Relaxed structures: CaSc2Pt3

In CaSc2Pt3, every Pt atom was replaced by Ni, Cu, Rh or Ir. Each began in the structure of CaSc2Pt3, and the atoms and the lattice relaxed within its symmetry.

CaSc2Pt3 (P4/mmm), relaxed in SOGGA (VASP):
{"group": "P4/mmm", "cell": {"a": 3.279, "c": 10.203}, "sites": [["Ca", "1a", 0, 0, 0], ["Pt", "1d", 0.5, 0.5, 0.5], ["Pt", "2h", 0.5, 0.5, 0.1988], ["Sc", "2g", 0, 0, 0.3399]]}

CaSc2Pt3 (P4/mmm), relaxed in HSE06 (our DFT code):
{"group": "P4/mmm", "cell": {"a": 3.315, "c": 10.386}, "sites": [["Ca", "1a", 0, 0, 0], ["Pt", "1d", 0.5, 0.5, 0.5], ["Pt", "2h", 0.5, 0.5, 0.2016], ["Sc", "2g", 0, 0, 0.3424]]}

CaSc2Pt3 (P4/mmm), relaxed in HSE12s (our DFT code):
{"group": "P4/mmm", "cell": {"a": 3.317, "c": 10.388}, "sites": [["Ca", "1a", 0, 0, 0], ["Pt", "1d", 0.5, 0.5, 0.5], ["Pt", "2h", 0.5, 0.5, 0.2021], ["Sc", "2g", 0, 0, 0.3425]]}

CaSc2Pt3 (P4/mmm), relaxed in vdW-DF (SIESTA):
{"group": "P4/mmm", "cell": {"a": 3.379, "c": 10.47}, "sites": [["Ca", "1a", 0, 0, 0], ["Pt", "1d", 0.5, 0.5, 0.5], ["Pt", "2h", 0.5, 0.5, 0.1987], ["Sc", "2g", 0, 0, 0.3391]]}

CaSc2Ni3 (P4/mmm), relaxed in PBEsol (our DFT code):
{"group": "P4/mmm", "cell": {"a": 3.182, "c": 9.759}, "sites": [["Ca", "1a", 0, 0, 0], ["Ni", "1d", 0.5, 0.5, 0.5], ["Ni", "2h", 0.5, 0.5, 0.2062], ["Sc", "2g", 0, 0, 0.3409]]}

CaSc2Ni3 (P4/mmm), relaxed in HSE06 (our DFT code):
{"group": "P4/mmm", "cell": {"a": 3.219, "c": 9.943}, "sites": [["Ca", "1a", 0, 0, 0], ["Ni", "1d", 0.5, 0.5, 0.5], ["Ni", "2h", 0.5, 0.5, 0.2098], ["Sc", "2g", 0, 0, 0.3432]]}

CaSc2Ni3 (P4/mmm), relaxed in HSE12s (our DFT code):
{"group": "P4/mmm", "cell": {"a": 3.221, "c": 9.953}, "sites": [["Ca", "1a", 0, 0, 0], ["Ni", "1d", 0.5, 0.5, 0.5], ["Ni", "2h", 0.5, 0.5, 0.2109], ["Sc", "2g", 0, 0, 0.3432]]}

CaSc2Ni3 (P4/mmm), relaxed in vdW-DF (SIESTA):
{"group": "P4/mmm", "cell": {"a": 3.264, "c": 10.02}, "sites": [["Ca", "1a", 0, 0, 0], ["Ni", "1d", 0.5, 0.5, 0.5], ["Ni", "2h", 0.5, 0.5, 0.2057], ["Sc", "2g", 0, 0, 0.3405]]}

CaSc2Cu3 (P4/mmm), relaxed in PBEsol (our DFT code):
{"group": "P4/mmm", "cell": {"a": 3.286, "c": 9.964}, "sites": [["Ca", "1a", 0, 0, 0], ["Cu", "1d", 0.5, 0.5, 0.5], ["Cu", "2h", 0.5, 0.5, 0.2033], ["Sc", "2g", 0, 0, 0.3406]]}

CaSc2Cu3 (P4/mmm), relaxed in HSE06 (our DFT code):
{"group": "P4/mmm", "cell": {"a": 3.355, "c": 10.192}, "sites": [["Ca", "1a", 0, 0, 0], ["Cu", "1d", 0.5, 0.5, 0.5], ["Cu", "2h", 0.5, 0.5, 0.204], ["Sc", "2g", 0, 0, 0.3421]]}

CaSc2Cu3 (P4/mmm), relaxed in HSE12s (our DFT code):
{"group": "P4/mmm", "cell": {"a": 3.369, "c": 10.249}, "sites": [["Ca", "1a", 0, 0, 0], ["Cu", "1d", 0.5, 0.5, 0.5], ["Cu", "2h", 0.5, 0.5, 0.2025], ["Sc", "2g", 0, 0, 0.3424]]}

CaSc2Cu3 (P4/mmm), relaxed in vdW-DF (SIESTA):
{"group": "P4/mmm", "cell": {"a": 3.375, "c": 10.23}, "sites": [["Ca", "1a", 0, 0, 0], ["Cu", "1d", 0.5, 0.5, 0.5], ["Cu", "2h", 0.5, 0.5, 0.2025], ["Sc", "2g", 0, 0, 0.341]]}

CaSc2Rh3 (P4/mmm), relaxed in PBEsol (our DFT code):
{"group": "P4/mmm", "cell": {"a": 3.217, "c": 9.921}, "sites": [["Ca", "1a", 0, 0, 0], ["Rh", "1d", 0.5, 0.5, 0.5], ["Rh", "2h", 0.5, 0.5, 0.1929], ["Sc", "2g", 0, 0, 0.3383]]}

CaSc2Rh3 (P4/mmm), relaxed in HSE06 (our DFT code):
{"group": "P4/mmm", "cell": {"a": 3.228, "c": 10.107}, "sites": [["Ca", "1a", 0, 0, 0], ["Rh", "1d", 0.5, 0.5, 0.5], ["Rh", "2h", 0.5, 0.5, 0.1943], ["Sc", "2g", 0, 0, 0.3395]]}

CaSc2Rh3 (P4/mmm), relaxed in HSE12s (our DFT code):
{"group": "P4/mmm", "cell": {"a": 3.224, "c": 10.096}, "sites": [["Ca", "1a", 0, 0, 0], ["Rh", "1d", 0.5, 0.5, 0.5], ["Rh", "2h", 0.5, 0.5, 0.1944], ["Sc", "2g", 0, 0, 0.3396]]}

CaSc2Rh3 (P4/mmm), relaxed in vdW-DF (SIESTA):
{"group": "P4/mmm", "cell": {"a": 3.308, "c": 10.186}, "sites": [["Ca", "1a", 0, 0, 0], ["Rh", "1d", 0.5, 0.5, 0.5], ["Rh", "2h", 0.5, 0.5, 0.1933], ["Sc", "2g", 0, 0, 0.3383]]}

CaSc2Ir3 (P4/mmm), relaxed in PBEsol (our DFT code):
{"group": "P4/mmm", "cell": {"a": 3.21, "c": 9.953}, "sites": [["Ca", "1a", 0, 0, 0], ["Ir", "1d", 0.5, 0.5, 0.5], ["Ir", "2h", 0.5, 0.5, 0.1913], ["Sc", "2g", 0, 0, 0.3383]]}

CaSc2Ir3 (P4/mmm), relaxed in SOGGA (VASP):
{"group": "P4/mmm", "cell": {"a": 3.203, "c": 9.935}, "sites": [["Ca", "1a", 0, 0, 0], ["Ir", "1d", 0.5, 0.5, 0.5], ["Ir", "2h", 0.5, 0.5, 0.1909], ["Sc", "2g", 0, 0, 0.3384]]}

CaSc2Ir3 (P4/mmm), relaxed in HSE06 (our DFT code):
{"group": "P4/mmm", "cell": {"a": 3.19, "c": 10.289}, "sites": [["Ca", "1a", 0, 0, 0], ["Ir", "1d", 0.5, 0.5, 0.5], ["Ir", "2h", 0.5, 0.5, 0.1926], ["Sc", "2g", 0, 0, 0.3405]]}

CaSc2Ir3 (P4/mmm), relaxed in HSE12s (our DFT code):
{"group": "P4/mmm", "cell": {"a": 3.189, "c": 10.27}, "sites": [["Ca", "1a", 0, 0, 0], ["Ir", "1d", 0.5, 0.5, 0.5], ["Ir", "2h", 0.5, 0.5, 0.1927], ["Sc", "2g", 0, 0, 0.3406]]}

CaSc2Ir3 (P4/mmm), relaxed in vdW-DF (SIESTA):
{"group": "P4/mmm", "cell": {"a": 3.293, "c": 10.187}, "sites": [["Ca", "1a", 0, 0, 0], ["Ir", "1d", 0.5, 0.5, 0.5], ["Ir", "2h", 0.5, 0.5, 0.1932], ["Sc", "2g", 0, 0, 0.3385]]}

CaSc2Rh3 (P4/mmm), held on the lattice of CaSc2Pt3, relaxed in r2SCAN (our DFT code):
{"group": "P4/mmm", "cell": {"a": 3.316, "c": 10.282}, "sites": [["Ca", "1a", 0, 0, 0], ["Rh", "1d", 0.5, 0.5, 0.5], ["Rh", "2h", 0.5, 0.5, 0.1991], ["Sc", "2g", 0, 0, 0.3399]]}

CaSc2Rh3 (P4/mmm), held on the lattice of CaSc2Pt3, relaxed in PBEsol (our DFT code):
{"group": "P4/mmm", "cell": {"a": 3.289, "c": 10.211}, "sites": [["Ca", "1a", 0, 0, 0], ["Rh", "1d", 0.5, 0.5, 0.5], ["Rh", "2h", 0.5, 0.5, 0.1991], ["Sc", "2g", 0, 0, 0.34]]}

CaSc2Rh3 (P4/mmm), held on the lattice of CaSc2Pt3, relaxed in HSE06 (our DFT code):
{"group": "P4/mmm", "cell": {"a": 3.315, "c": 10.385}, "sites": [["Ca", "1a", 0, 0, 0], ["Rh", "1d", 0.5, 0.5, 0.5], ["Rh", "2h", 0.5, 0.5, 0.2007], ["Sc", "2g", 0, 0, 0.3413]]}

CaSc2Rh3 (P4/mmm), held on the lattice of CaSc2Pt3, relaxed in HSE12s (our DFT code):
{"group": "P4/mmm", "cell": {"a": 3.317, "c": 10.386}, "sites": [["Ca", "1a", 0, 0, 0], ["Rh", "1d", 0.5, 0.5, 0.5], ["Rh", "2h", 0.5, 0.5, 0.2014], ["Sc", "2g", 0, 0, 0.3414]]}

CaSc2Rh3 (P4/mmm), held on the lattice of CaSc2Pt3, relaxed in vdW-DF (SIESTA):
{"group": "P4/mmm", "cell": {"a": 3.38, "c": 10.468}, "sites": [["Ca", "1a", 0, 0, 0], ["Rh", "1d", 0.5, 0.5, 0.5], ["Rh", "2h", 0.5, 0.5, 0.1986], ["Sc", "2g", 0, 0, 0.3396]]}
